Relaxed structures from a DFT study of As on Y's site in Y2O3 (Ia-3)

They can include metastable forms and reference structures, such as a clean host or a free molecule. Learned potentials proposed many of the starting structures, and made any amorphous part.

A periodic cell (AsO48Y31, charge +1, atomic moments summing to 0.9 μB), relaxed in r2SCAN:
80
Lattice="0 0 -10.6087 0 10.6087 0 10.6087 0 0" pbc="T T T"
Y 5.287 0.006 -10.582
Y 7.951 2.31 -10.606
Y 7.967 7.628 -10.607
Y 2.706 8.302 -10.594
O 3.8 1.407 -9.616
O 6.786 3.921 -9.575
O 1.488 6.723 -9.55
O 9.204 9.238 -9.549
O 4.307 9.082 -9.275
O 9.574 1.495 -9.22
O 1.034 3.828 -9.234
O 6.352 6.806 -9.228
O 6.696 1.038 -9.112
O 3.92 4.277 -9.115
O 9.234 6.358 -9.096
O 1.573 9.661 -8.879
Y 5.278 2.625 -8.315
Y 0.001 7.928 -8.267
Y 2.308 5.306 -7.961
Y 7.601 5.292 -7.965
Y 8.309 10.605 -7.953
As 2.843 10.557 -7.848
Y 5.289 7.96 -7.67
Y 0.007 2.663 -7.632
O 1.544 0.86 -6.898
O 9.235 4.236 -6.823
O 3.908 6.404 -6.795
O 6.635 9.559 -6.804
O 4.247 1.481 -6.686
O 6.332 3.799 -6.689
O 1.021 6.761 -6.668
O 9.55 9.095 -6.671
O 3.479 9.376 -6.586
O 1.49 3.873 -6.363
O 6.789 6.68 -6.362
O 9.194 1.362 -6.347
Y 5.311 0.041 -5.321
Y 2.687 2.307 -5.294
Y 7.955 2.988 -5.324
Y 5.304 5.315 -5.318
Y 10.594 5.279 -5.295
Y 2.597 7.598 -5.301
Y 7.934 8.284 -5.302
Y 10.606 10.552 -5.276
O 6.783 1.363 -4.305
O 3.809 3.929 -4.273
O 9.117 6.68 -4.255
O 1.499 9.214 -4.223
O 1.044 1.486 -3.978
O 9.55 3.796 -3.935
O 4.245 6.827 -3.946
O 6.322 9.13 -3.945
O 3.932 1.037 -3.815
O 6.682 4.259 -3.826
O 1.373 6.348 -3.827
O 9.236 9.561 -3.808
Y 5.308 2.661 -2.995
Y 10.604 7.949 -2.964
Y 3 5.313 -2.656
Y 2.317 0.002 -2.637
Y 8.292 5.3 -2.65
Y 7.605 10.608 -2.645
Y 0.002 2.66 -2.324
Y 5.309 7.966 -2.307
O 9.253 1.022 -1.476
O 1.37 4.281 -1.512
O 6.688 6.355 -1.49
O 3.93 9.569 -1.502
O 6.362 1.5 -1.392
O 4.263 3.825 -1.39
O 9.56 6.799 -1.369
O 1.049 9.124 -1.304
O 1.49 1.398 -1.065
O 9.123 3.92 -1.047
O 3.81 6.692 -1.045
O 6.814 9.238 -1.043
Y 0.018 0.054 0.001
Y 2.649 3.015 -0.01
Y 5.309 5.305 -0.004
Y 10.606 5.314 -0.005

A periodic cell (AsO48Y31), relaxed in r2SCAN:
80
Lattice="0 0 -10.6087 0 10.6087 0 10.6087 0 0" pbc="T T T"
Y 2.654 3 -10.559
Y 7.957 7.616 -10.597
Y 5.342 10.604 -10.587
As 0.084 0.084 -10.524
O 3.841 1.391 -9.56
O 6.816 3.92 -9.575
O 1.494 6.761 -9.536
O 9.824 1.318 -9.365
O 8.951 9.113 -9.372
O 1.244 9.824 -9.289
O 1.048 3.843 -9.218
O 6.33 6.788 -9.228
O 4.223 9.144 -9.201
O 6.761 1.075 -9.113
O 3.921 4.261 -9.108
O 9.256 6.32 -9.104
Y 5.337 2.662 -8.299
Y 10.559 7.99 -8.317
Y 3 0.05 -7.953
Y 7.62 5.308 -7.96
Y 2.308 5.338 -7.947
Y 8.304 10.575 -7.935
Y 0.05 2.655 -7.609
Y 5.306 7.965 -7.61
O 1.392 1.048 -6.766
O 9.242 4.249 -6.813
O 3.93 6.354 -6.788
O 6.682 9.576 -6.784
O 4.261 1.5 -6.686
O 6.353 3.82 -6.678
O 1.035 6.82 -6.69
O 9.606 9.131 -6.629
O 9.145 1.407 -6.385
O 3.797 9.242 -6.358
O 1.499 3.922 -6.349
O 6.803 6.692 -6.347
Y 10.604 0.022 -5.266
Y 2.662 2.31 -5.271
Y 7.965 2.998 -5.304
Y 5.316 5.317 -5.293
Y 10.605 5.317 -5.315
Y 2.649 7.621 -5.3
Y 7.964 8.305 -5.29
Y 5.294 10.605 -5.292
O 6.788 1.381 -4.279
O 3.821 3.932 -4.255
O 9.11 6.677 -4.269
O 1.503 9.257 -4.289
O 9.575 3.826 -3.926
O 4.26 6.805 -3.916
O 6.341 9.109 -3.932
O 3.92 1.035 -3.789
O 1.074 1.497 -3.849
O 6.692 4.261 -3.806
O 1.382 6.33 -3.821
O 9.232 9.572 -3.795
Y 5.308 2.65 -2.988
Y 0.011 7.959 -2.992
Y 7.618 0.012 -2.65
Y 2.998 5.306 -2.644
Y 8.304 5.32 -2.646
Y 2.292 10.562 -2.619
Y 10.575 2.675 -2.304
Y 5.319 7.965 -2.304
O 9.115 1.236 -1.652
O 1.408 4.224 -1.465
O 6.676 6.34 -1.501
O 1.239 8.955 -1.497
O 3.981 9.607 -1.478
O 6.322 1.505 -1.353
O 4.249 3.795 -1.366
O 9.57 6.815 -1.376
O 9.131 3.981 -1.003
O 3.826 6.683 -1.033
O 6.814 9.233 -1.037
O 1.318 1.244 -0.785
Y 7.991 2.293 -0.047
Y 0.021 5.343 -0.005
Y 5.316 5.294 -0.004
Y 2.675 8.306 -0.034

A periodic cell (AsO48Y31), relaxed in r2SCAN:
80
Lattice="0 0 -10.6087 0 10.6087 0 10.6087 0 0" pbc="T T T"
As 10.602 0.137 -10.599
Y 2.644 2.991 -10.572
Y 7.953 7.607 -10.607
Y 5.334 10.6 -10.593
O 3.828 1.385 -9.573
O 6.805 3.919 -9.578
O 1.486 6.729 -9.563
O 9.807 1.318 -9.394
O 8.948 9.131 -9.405
O 1.034 3.83 -9.233
O 6.326 6.784 -9.234
O 4.245 9.141 -9.213
O 1.283 9.733 -9.229
O 6.749 1.073 -9.113
O 3.907 4.254 -9.121
O 9.247 6.319 -9.123
Y 5.315 2.658 -8.301
Y 10.577 8.012 -8.341
Y 2.978 0.022 -7.972
Y 2.296 5.331 -7.961
Y 7.615 5.31 -7.969
Y 8.296 10.562 -7.942
Y 0.048 2.648 -7.619
Y 5.3 7.96 -7.616
O 1.385 1.05 -6.773
O 9.239 4.243 -6.828
O 3.921 6.346 -6.801
O 6.677 9.57 -6.787
O 4.256 1.493 -6.687
O 6.346 3.819 -6.691
O 1.027 6.813 -6.704
O 9.591 9.122 -6.644
O 9.138 1.402 -6.412
O 1.49 3.915 -6.359
O 6.797 6.688 -6.354
O 3.797 9.235 -6.361
Y 10.603 0.011 -5.289
Y 2.656 2.303 -5.282
Y 7.956 2.994 -5.323
Y 5.305 5.314 -5.304
Y 10.598 5.313 -5.328
Y 2.642 7.614 -5.315
Y 7.956 8.299 -5.297
Y 5.288 10.598 -5.294
O 6.801 1.373 -4.275
O 3.814 3.927 -4.262
O 9.103 6.668 -4.28
O 1.497 9.25 -4.302
O 1.056 1.489 -3.859
O 9.565 3.804 -3.935
O 4.254 6.804 -3.926
O 6.345 9.111 -3.924
O 3.915 1.034 -3.792
O 6.684 4.255 -3.821
O 1.377 6.321 -3.834
O 9.231 9.574 -3.804
Y 5.306 2.648 -2.997
Y 0.009 7.949 -3.006
Y 2.995 5.306 -2.652
Y 8.293 5.311 -2.66
Y 2.28 10.557 -2.627
Y 7.62 10.603 -2.646
Y 10.573 2.665 -2.301
Y 5.302 7.962 -2.304
O 9.193 1.122 -1.524
O 1.394 4.215 -1.488
O 6.668 6.333 -1.509
O 1.216 8.96 -1.51
O 3.967 9.613 -1.481
O 6.349 1.507 -1.366
O 4.243 3.788 -1.372
O 9.562 6.799 -1.394
O 9.117 3.948 -1.026
O 3.811 6.685 -1.035
O 6.805 9.227 -1.045
O 1.299 1.263 -0.811
Y 7.968 2.3 -0.028
Y 0.011 5.335 -0.016
Y 5.301 5.3 -0.009
Y 2.643 8.327 -0.022

A periodic cell (AsO48Y31, charge -1, atomic moments summing to 0.6 μB), relaxed in r2SCAN:
80
Lattice="0 0 -10.6087 0 10.6087 0 10.6087 0 0" pbc="T T T"
Y 2.662 8.318 -10.549
O 3.804 1.393 -9.573
O 6.788 3.947 -9.589
O 1.512 6.646 -9.579
O 9.215 9.24 -9.633
O 9.378 1.665 -9.155
O 1.053 3.812 -9.242
O 6.357 6.814 -9.245
O 4.314 9.128 -9.24
O 6.653 1.026 -9.142
O 3.943 4.278 -9.118
O 9.221 6.368 -9.138
O 1.495 9.384 -8.962
Y 5.31 2.653 -8.328
Y 0.045 7.945 -8.283
Y 2.986 0.002 -7.978
Y 8.341 0.067 -8.002
Y 2.318 5.294 -7.971
Y 7.619 5.305 -7.98
Y 10.596 2.654 -7.653
Y 5.318 7.977 -7.62
O 1.38 1.058 -6.826
O 9.235 4.283 -6.803
O 3.934 6.36 -6.81
O 6.7 9.592 -6.828
O 4.274 1.517 -6.695
O 6.355 3.817 -6.695
O 1.058 6.791 -6.678
O 9.559 9.13 -6.725
O 1.504 3.941 -6.354
O 6.805 6.689 -6.365
O 9.114 1.38 -6.329
O 3.824 9.242 -6.346
Y 0.01 0.011 -5.333
Y 5.315 0.019 -5.333
Y 2.65 2.315 -5.334
Y 7.971 3.009 -5.304
Y 0.012 5.306 -5.313
Y 5.307 5.312 -5.321
Y 2.656 7.626 -5.313
Y 7.955 8.327 -5.341
O 6.787 1.394 -4.285
O 3.806 3.942 -4.279
O 9.119 6.705 -4.282
O 1.477 9.226 -4.254
O 1.032 1.504 -3.995
O 9.58 3.84 -3.942
O 4.267 6.812 -3.94
O 6.341 9.119 -3.95
O 9.223 9.573 -3.859
O 3.928 1.044 -3.842
O 6.682 4.273 -3.824
O 1.381 6.362 -3.821
Y 5.293 2.658 -3.014
Y 10.579 7.965 -3.027
Y 2.326 0.037 -2.666
Y 7.614 0.015 -2.668
Y 3.004 5.329 -2.653
Y 8.312 5.304 -2.671
Y 0.049 2.663 -2.318
Y 5.294 7.974 -2.316
O 9.145 1.226 -1.664
O 1.388 4.337 -1.493
O 6.691 6.363 -1.512
O 3.902 9.557 -1.501
O 6.301 1.488 -1.409
O 4.277 3.843 -1.396
O 9.566 6.802 -1.404
O 1.663 1.506 -1.257
O 1.01 9.091 -1.31
O 9.123 3.98 -1.052
O 3.821 6.704 -1.042
O 6.786 9.237 -1.047
As 10.286 10.201 -0.353
Y 5.29 0.024 -0.021
Y 7.966 2.339 -0.041
Y 2.646 2.996 -0.032
Y 0.008 5.309 -0.005
Y 5.3 5.317 -0.009
Y 7.956 7.606 -0.043

A periodic cell (AsO48Y31, charge -1, atomic moments summing to 0.6 μB), relaxed in r2SCAN:
80
Lattice="0 0 -10.6087 0 10.6087 0 10.6087 0 0" pbc="T T T"
Y 2.636 2.994 -10.587
Y 10.595 5.284 -10.603
Y 7.957 7.624 -10.578
Y 2.672 8.275 -10.51
O 3.773 1.359 -9.586
O 6.764 3.912 -9.585
O 1.491 6.607 -9.594
O 8.993 9.109 -9.397
O 9.409 1.666 -9.159
O 1.052 3.793 -9.223
O 6.329 6.769 -9.221
O 4.327 9.104 -9.225
O 6.643 1.023 -9.129
O 3.904 4.24 -9.125
O 9.212 6.266 -9.13
O 1.552 9.252 -8.832
Y 5.301 2.63 -8.32
Y 10.566 7.935 -8.277
Y 8.332 0.025 -8.009
Y 2.294 5.298 -7.957
Y 7.599 5.271 -7.972
Y 2.987 10.582 -7.939
Y 10.584 2.645 -7.617
Y 5.334 7.962 -7.599
O 1.381 1.045 -6.791
O 9.22 4.275 -6.777
O 3.928 6.346 -6.803
O 6.699 9.58 -6.793
O 4.266 1.502 -6.681
O 6.332 3.796 -6.686
O 1.04 6.768 -6.664
O 9.589 9.121 -6.627
O 9.135 1.384 -6.291
O 1.491 3.936 -6.331
O 6.817 6.676 -6.339
O 3.834 9.225 -6.314
Y 5.324 0.009 -5.322
Y 10.602 0.01 -5.299
Y 2.653 2.318 -5.323
Y 7.954 3 -5.299
Y 5.303 5.308 -5.309
Y 10.603 5.321 -5.305
Y 2.647 7.607 -5.315
Y 7.963 8.323 -5.304
O 6.772 1.392 -4.278
O 3.807 3.935 -4.262
O 9.132 6.721 -4.237
O 1.507 9.226 -4.213
O 1.071 1.508 -3.931
O 9.549 3.862 -3.943
O 4.251 6.795 -3.929
O 6.327 9.106 -3.939
O 3.929 1.048 -3.816
O 6.678 4.278 -3.811
O 1.367 6.364 -3.782
O 9.233 9.565 -3.788
Y 5.306 2.658 -3
Y 10.586 7.975 -2.969
Y 2.347 0.001 -2.702
Y 7.592 0.019 -2.654
Y 2.99 5.305 -2.641
Y 8.288 5.337 -2.645
Y 10.558 2.695 -2.367
Y 5.295 7.959 -2.304
O 9.061 1.303 -1.748
O 1.387 4.235 -1.49
O 6.66 6.344 -1.499
O 3.898 9.55 -1.488
O 6.263 1.474 -1.388
O 4.24 3.802 -1.377
O 9.579 6.832 -1.366
O 1.061 9.218 -1.26
O 1.401 1.331 -1.088
O 9.091 3.995 -1.051
O 6.786 9.221 -1.052
O 3.804 6.678 -1.032
As 0.324 0.039 -0.186
Y 7.968 2.306 -0.042
Y 5.3 5.295 -0.002
Y 5.306 10.599 -0.003

A periodic cell (AsO96Y63, charge +2), relaxed in r2SCAN:
160
Lattice="-10.6087 -10.6087 0 -10.6087 0 -10.6087 0 -10.6087 -10.6087" pbc="T T T"
O -11.86 -11.838 -20.474
O -14.851 -14.396 -19.856
O -17.307 -16.966 -19.727
Y -13.599 -15.892 -18.565
Y -12.871 -10.642 -18.584
Y -15.918 -13.259 -18.227
Y -10.553 -7.967 -18.232
O -17.298 -14.862 -17.4
O -11.652 -12.108 -17.364
O -14.512 -11.646 -17.435
O -9.224 -9.575 -17.391
O -16.966 -19.728 -17.307
O -14.862 -17.401 -17.298
O -12.111 -9.235 -17.064
O -19.728 -17.308 -16.965
O -14.429 -14.532 -16.964
Y -13.259 -18.227 -15.918
Y -15.916 -15.916 -15.916
Y -18.565 -13.599 -15.892
Y -13.267 -12.925 -15.925
Y -10.607 -10.611 -15.911
Y -7.948 -8.302 -15.895
O -14.396 -19.856 -14.851
O -17.401 -17.298 -14.862
O -12.112 -14.546 -14.874
O -9.131 -11.985 -14.876
O -14.412 -9.235 -14.877
O -11.646 -17.436 -14.512
O -16.964 -14.43 -14.532
O -14.874 -12.112 -14.546
O -9.576 -9.122 -14.539
O -11.653 -6.803 -14.545
O -14.532 -16.964 -14.429
O -19.856 -14.852 -14.395
O -9.235 -14.878 -14.412
O -11.993 -11.655 -14.45
O -6.672 -9.564 -14.413
Y -15.892 -18.566 -13.599
Y -10.615 -13.267 -13.608
Y -18.227 -15.918 -13.259
Y -12.925 -15.925 -13.266
Y -2.984 -10.664 -13.25
Y -13.608 -10.615 -13.266
Y -8.304 -10.608 -13.258
Y -12.915 -5.321 -13.268
Y -10.642 -18.585 -12.871
Y -15.925 -13.267 -12.925
Y -5.321 -13.269 -12.915
Y -10.609 -7.959 -12.913
O -9.235 -17.065 -12.11
O -14.546 -14.875 -12.112
O -17.364 -11.652 -12.107
O -6.678 -11.642 -12.095
O -11.991 -9.568 -12.105
O -9.232 -6.341 -12.086
O -11.655 -14.45 -11.993
O -9.568 -12.105 -11.991
O -14.876 -9.131 -11.985
O -4.152 -9.106 -11.981
O -6.339 -6.804 -11.982
O -11.642 -3.826 -11.992
O -11.838 -20.474 -11.86
O -20.474 -11.86 -11.838
O -12.107 -17.364 -11.651
O -6.803 -14.546 -11.653
O -14.45 -11.993 -11.655
O -17.435 -14.513 -11.645
O -3.826 -11.993 -11.642
O -9.112 -9.226 -11.649
O -12.095 -6.678 -11.641
Y -13.25 -2.984 -10.663
Y -7.966 -18.233 -10.553
Y -10.611 -15.911 -10.607
Y -13.266 -13.608 -10.615
Y -18.585 -12.871 -10.642
Y -7.959 -12.914 -10.609
Y -15.911 -10.607 -10.611
Y -10.608 -10.609 -10.608
Y -5.306 -10.61 -10.606
Y -13.258 -8.304 -10.608
Y -2.632 -8.347 -10.575
Y -7.951 -7.609 -10.602
Y -10.606 -5.306 -10.61
Y -5.304 -5.304 -10.608
O -9.122 -14.539 -9.575
O -12.105 -11.991 -9.568
O -17.391 -9.224 -9.575
O -6.767 -9.224 -9.561
O -14.414 -6.672 -9.564
O -3.781 -6.705 -9.571
O -9.109 -3.853 -9.565
O -0.743 -9.357 -9.379
O -9.379 -0.744 -9.357
O -9.575 -17.391 -9.224
O -14.878 -14.413 -9.235
O -17.064 -12.111 -9.235
O -6.341 -12.086 -9.232
O -11.649 -9.112 -9.226
O -9.562 -6.767 -9.224
O -11.985 -14.876 -9.13
O -9.226 -11.649 -9.112
O -14.539 -9.576 -9.121
O -3.853 -9.566 -9.109
O -6.671 -6.343 -9.105
O -11.982 -4.153 -9.106
Y -10.608 -13.259 -8.303
Y -5.292 -7.951 -8.292
Y -15.896 -7.949 -8.302
Y -10.575 -2.633 -8.346
Y -18.233 -10.554 -7.966
Y -12.913 -10.609 -7.958
Y -7.609 -10.602 -7.951
Y -8.292 -5.292 -7.95
Y -2.99 -5.3 -7.957
Y -8.302 -15.896 -7.948
Y -10.602 -7.951 -7.609
Y -5.325 -2.652 -7.618
O -14.545 -11.653 -6.803
O -9.224 -9.562 -6.767
O -1.361 -6.366 -6.821
O -11.982 -6.339 -6.804
O -6.685 -4.253 -6.787
O -9.564 -14.414 -6.671
O -11.641 -12.095 -6.678
O -6.343 -9.105 -6.671
O -4.253 -6.788 -6.685
O -9.571 -3.782 -6.704
O -3.816 -3.919 -6.355
O -6.821 -1.361 -6.365
O -6.804 -11.982 -6.339
O -12.086 -9.232 -6.341
O -9.105 -6.671 -6.343
Y -13.268 -12.916 -5.321
Y -10.61 -10.606 -5.306
Y -5.304 -10.609 -5.304
Y -7.951 -8.292 -5.292
Y -2.651 -7.618 -5.325
Y -10.608 -5.304 -5.304
Y -5.301 -5.301 -5.301
Y 0 -5.304 -5.304
Y -7.957 -2.991 -5.299
Y -5.304 0 -5.304
O -6.788 -6.685 -4.253
O -1.489 -3.91 -4.251
O -9.106 -11.982 -4.152
O -9.565 -9.11 -3.853
O -6.355 -3.817 -3.919
O -4.251 -1.49 -3.909
O -11.992 -11.642 -3.825
O -6.704 -9.572 -3.781
O -3.919 -6.355 -3.816
Y -10.664 -13.251 -2.984
Y -5.299 -7.958 -2.99
Y -7.618 -5.326 -2.651
Y -8.346 -10.576 -2.632
O -3.91 -4.252 -1.489
O -6.365 -6.822 -1.361
O -9.357 -9.38 -0.743
Y -5.304 -5.304 0
As 0 0 0.001

A periodic cell (AsO96Y63), relaxed in r2SCAN:
160
Lattice="-10.6087 -10.6087 0 -10.6087 0 -10.6087 0 -10.6087 -10.6087" pbc="T T T"
O -12.235 -12.099 -20.025
O -14.887 -14.435 -19.833
O -17.301 -16.967 -19.72
Y -13.61 -15.914 -18.563
Y -12.895 -10.572 -18.607
Y -15.898 -13.244 -18.219
Y -10.639 -7.951 -18.222
O -17.285 -14.857 -17.403
O -14.526 -11.635 -17.401
O -9.231 -9.574 -17.42
O -16.971 -19.729 -17.312
O -14.873 -17.406 -17.287
O -11.611 -12.086 -17.27
O -14.41 -14.527 -16.954
O -19.719 -17.274 -16.94
O -12.088 -9.218 -16.903
Y -13.265 -18.218 -15.9
Y -15.906 -15.906 -15.914
Y -10.619 -15.89 -15.925
Y -18.56 -13.599 -15.914
Y -13.247 -12.893 -15.927
Y -10.611 -10.596 -15.903
Y -5.32 -10.615 -15.917
Y -7.965 -8.294 -15.914
Y -10.608 -5.302 -15.909
O -14.449 -19.839 -14.901
O -17.407 -17.287 -14.881
O -12.103 -14.519 -14.871
O -9.107 -11.984 -14.855
O -14.417 -9.216 -14.858
O -11.644 -17.387 -14.541
O -16.957 -14.418 -14.538
O -14.865 -12.089 -14.539
O -9.559 -9.099 -14.529
O -11.653 -6.782 -14.524
O -14.534 -16.952 -14.416
O -9.238 -14.877 -14.415
O -19.847 -14.845 -14.403
O -11.984 -11.644 -14.408
O -6.693 -9.566 -14.433
Y -15.919 -18.572 -13.61
Y -10.609 -13.253 -13.601
Y -18.222 -15.921 -13.273
Y -12.913 -15.9 -13.26
Y -13.6 -10.602 -13.263
Y -8.3 -10.604 -13.253
Y -3.022 -10.596 -13.265
Y -12.923 -5.298 -13.254
Y -10.663 -18.555 -12.932
Y -15.89 -13.265 -12.937
Y -5.315 -13.266 -12.92
Y -10.609 -7.95 -12.914
O -12.106 -20.006 -12.301
O -9.218 -17.016 -12.076
O -14.531 -14.86 -12.109
O -17.295 -11.663 -12.116
O -6.697 -11.666 -12.104
O -11.989 -9.555 -12.096
O -9.232 -6.338 -12.103
O -11.642 -14.409 -11.982
O -9.572 -12.094 -11.978
O -14.871 -9.114 -11.98
O -4.327 -9.138 -11.998
O -6.357 -6.792 -11.997
O -11.646 -3.79 -11.979
O -20.209 -12.014 -11.936
O -17.398 -14.535 -11.668
O -6.814 -14.547 -11.65
O -14.421 -11.984 -11.652
O -3.828 -11.999 -11.664
O -12.105 -17.246 -11.643
O -9.122 -9.222 -11.647
O -12.103 -6.67 -11.645
As -20.908 -10.723 -10.747
Y -7.962 -18.216 -10.562
Y -15.899 -15.931 -10.619
Y -10.612 -15.919 -10.599
Y -5.311 -15.912 -10.609
Y -13.255 -13.605 -10.607
Y -18.503 -12.944 -10.627
Y -7.961 -12.916 -10.603
Y -15.897 -10.604 -10.612
Y -10.608 -10.604 -10.605
Y -5.309 -10.612 -10.61
Y -13.255 -8.295 -10.604
Y -2.625 -8.325 -10.635
Y -7.956 -7.606 -10.609
Y -10.612 -5.298 -10.61
Y -13.281 -2.984 -10.593
O -9.12 -14.528 -9.555
O -12.107 -11.981 -9.559
O -17.39 -9.229 -9.572
O -6.818 -9.227 -9.562
O -14.425 -6.686 -9.564
O -3.821 -6.683 -9.584
O -9.124 -3.862 -9.567
O -9.277 -0.861 -9.353
O -9.552 -17.39 -9.211
O -14.88 -14.415 -9.239
O -16.994 -12.107 -9.236
O -6.361 -12.107 -9.22
O -11.651 -9.107 -9.222
O -9.566 -6.777 -9.23
O -11.99 -14.866 -9.113
O -9.238 -11.645 -9.107
O -14.533 -9.571 -9.117
O -3.96 -9.579 -9.128
O -1.17 -8.971 -9.147
O -6.689 -6.331 -9.124
O -11.976 -4.297 -9.106
Y -10.611 -13.258 -8.297
Y -15.9 -7.952 -8.3
Y -5.299 -7.96 -8.321
Y -10.675 -2.627 -8.332
Y -18.221 -10.565 -7.961
Y -7.615 -10.605 -7.953
Y -8.31 -5.283 -7.961
Y -3 -5.32 -7.969
Y -8.303 -15.902 -7.944
Y -12.912 -10.603 -7.95
Y -10.609 -7.945 -7.609
Y -5.309 -2.658 -7.615
O -14.544 -11.652 -6.811
O -9.235 -9.559 -6.78
O -11.993 -6.351 -6.793
O -1.383 -6.319 -6.78
O -6.689 -4.256 -6.798
O -9.566 -14.406 -6.672
O -11.648 -12.089 -6.676
O -6.351 -9.102 -6.685
O -4.266 -6.799 -6.688
O -9.576 -3.789 -6.697
O -9.114 -6.666 -6.35
O -3.816 -3.927 -6.359
O -6.825 -1.372 -6.377
O -6.795 -11.975 -6.332
O -12.097 -9.224 -6.334
Y -13.275 -12.914 -5.313
Y -10.623 -10.594 -5.291
Y -5.278 -10.591 -5.325
Y -7.95 -8.282 -5.313
Y -2.647 -7.602 -5.304
Y -5.307 -5.301 -5.309
Y -7.967 -2.993 -5.302
O -6.793 -6.681 -4.255
O -1.495 -3.912 -4.253
O -9.114 -11.983 -4.224
O -4.289 -1.511 -3.952
O -9.531 -9.111 -3.891
O -6.363 -3.821 -3.926
O -12.001 -11.659 -3.822
O -6.669 -9.555 -3.814
O -3.926 -6.334 -3.81
Y -10.657 -13.26 -3.008
Y -5.293 -7.943 -2.994
Y -8.258 -10.604 -2.709
Y -7.625 -5.317 -2.647
O -3.943 -4.276 -1.497
O -6.362 -6.818 -1.364
O -9.168 -9.411 -0.894

A periodic cell (AsO96Y63, charge -2), relaxed in r2SCAN:
160
Lattice="-10.6087 -10.6087 0 -10.6087 0 -10.6087 0 -10.6087 -10.6087" pbc="T T T"
As -20.654 -20.652 -20.653
O -12.357 -12.164 -19.914
O -14.894 -14.448 -19.836
O -17.287 -16.952 -19.698
Y -13.604 -15.913 -18.565
Y -12.935 -10.616 -18.568
Y -15.885 -13.252 -18.216
Y -10.533 -7.999 -18.248
O -17.27 -14.857 -17.394
O -14.536 -11.638 -17.371
O -16.952 -19.698 -17.287
O -14.857 -17.394 -17.27
O -9.197 -9.577 -17.304
O -11.617 -12.099 -17.223
O -19.698 -17.287 -16.952
O -14.401 -14.524 -16.946
O -12.064 -9.224 -16.936
Y -13.252 -18.216 -15.885
Y -15.899 -15.899 -15.899
Y -10.608 -15.897 -15.916
Y -18.564 -13.604 -15.912
Y -13.245 -12.9 -15.9
Y -15.916 -10.608 -15.897
Y -10.6 -10.6 -15.891
Y -7.948 -8.292 -15.89
O -14.448 -19.835 -14.894
O -17.394 -17.27 -14.857
O -12.095 -14.519 -14.859
O -14.417 -9.228 -14.87
O -9.099 -11.986 -14.843
O -11.639 -17.37 -14.537
O -16.946 -14.4 -14.524
O -14.859 -12.095 -14.519
O -9.55 -9.105 -14.497
O -11.65 -6.807 -14.538
O -14.524 -16.946 -14.401
O -19.836 -14.894 -14.447
O -9.228 -14.87 -14.417
O -11.978 -11.645 -14.384
O -6.683 -9.562 -14.415
Y -15.912 -18.564 -13.604
Y -10.598 -13.254 -13.597
Y -18.216 -15.885 -13.252
Y -13.597 -10.598 -13.254
Y -2.997 -10.599 -13.27
Y -12.926 -5.308 -13.269
Y -12.901 -15.899 -13.245
Y -8.292 -10.604 -13.248
Y -10.616 -18.567 -12.936
Y -5.308 -13.268 -12.926
Y -15.901 -13.244 -12.9
Y -10.602 -7.949 -12.911
O -12.164 -19.914 -12.357
O -19.915 -12.357 -12.163
O -9.224 -16.934 -12.064
O -14.52 -14.859 -12.095
O -6.683 -11.66 -12.1
O -17.224 -11.616 -12.099
O -11.974 -9.56 -12.093
O -9.218 -6.347 -12.109
O -11.645 -14.384 -11.978
O -9.56 -12.093 -11.974
O -14.843 -9.099 -11.986
O -4.344 -9.136 -11.985
O -6.346 -6.786 -11.988
O -11.672 -3.821 -12.003
O -3.821 -12.003 -11.673
O -12.1 -6.684 -11.661
O -12.099 -17.223 -11.617
O -17.371 -14.536 -11.638
O -6.807 -14.537 -11.65
O -14.385 -11.978 -11.645
O -9.108 -9.225 -11.637
Y -2.639 -8.32 -10.676
Y -15.897 -15.916 -10.608
Y -10.6 -15.89 -10.601
Y -13.254 -13.597 -10.597
Y -18.569 -12.935 -10.614
Y -7.948 -12.91 -10.602
Y -15.891 -10.6 -10.6
Y -10.6 -10.6 -10.6
Y -5.29 -10.624 -10.605
Y -13.248 -8.292 -10.604
Y -7.946 -7.605 -10.605
Y -10.605 -5.292 -10.624
Y -13.27 -2.997 -10.599
Y -7.999 -18.247 -10.534
O -9.104 -14.497 -9.55
O -12.093 -11.974 -9.56
O -17.305 -9.197 -9.577
O -6.802 -9.234 -9.562
O -14.415 -6.683 -9.562
O -3.811 -6.687 -9.58
O -9.122 -3.944 -9.569
O -9.577 -17.304 -9.197
O -14.87 -14.417 -9.228
O -16.934 -12.064 -9.224
O -6.347 -12.108 -9.218
O -11.637 -9.108 -9.225
O -1.129 -9.041 -9.204
O -9.562 -6.804 -9.234
O -11.986 -14.842 -9.099
O -9.224 -11.637 -9.108
O -14.497 -9.55 -9.104
O -3.942 -9.568 -9.122
O -6.68 -6.343 -9.114
O -11.986 -4.345 -9.137
O -9.198 -1.136 -9.034
Y -10.604 -13.248 -8.292
Y -5.294 -7.961 -8.314
Y -15.89 -7.949 -8.292
Y -10.675 -2.639 -8.32
Y -18.248 -10.535 -7.999
Y -8.313 -5.295 -7.961
Y -2.986 -5.319 -7.965
Y -8.292 -15.89 -7.949
Y -12.91 -10.602 -7.948
Y -7.605 -10.605 -7.946
Y -10.605 -7.946 -7.605
Y -5.32 -2.636 -7.62
O -14.537 -11.65 -6.807
O -9.234 -9.562 -6.803
O -1.365 -6.358 -6.813
O -11.988 -6.346 -6.786
O -6.69 -4.257 -6.803
O -9.562 -14.414 -6.683
O -11.66 -12.099 -6.684
O -6.342 -9.114 -6.68
O -4.257 -6.803 -6.691
O -9.579 -3.812 -6.687
O -3.821 -3.934 -6.358
O -6.811 -1.365 -6.358
O -6.786 -11.988 -6.346
O -12.108 -9.218 -6.347
O -9.114 -6.681 -6.343
Y -13.268 -12.926 -5.308
Y -10.623 -10.605 -5.291
Y -7.961 -8.313 -5.294
Y -2.636 -7.62 -5.32
Y -5.311 -5.311 -5.311
Y -0.003 -5.316 -5.32
Y -7.965 -2.986 -5.32
Y -5.319 -0.003 -5.317
O -9.136 -11.985 -4.343
O -6.803 -6.69 -4.258
O -1.512 -3.955 -4.288
O -4.288 -1.513 -3.955
O -9.568 -9.122 -3.943
O -6.358 -3.821 -3.934
O -12.002 -11.672 -3.821
O -6.688 -9.579 -3.811
O -3.934 -6.358 -3.821
Y -10.598 -13.27 -2.997
Y -5.319 -7.965 -2.986
Y -8.321 -10.675 -2.637
Y -7.619 -5.32 -2.637
O -3.955 -4.288 -1.513
O -6.359 -6.812 -1.365
O -9.042 -9.2 -1.131
Y -5.317 -5.32 -0.003
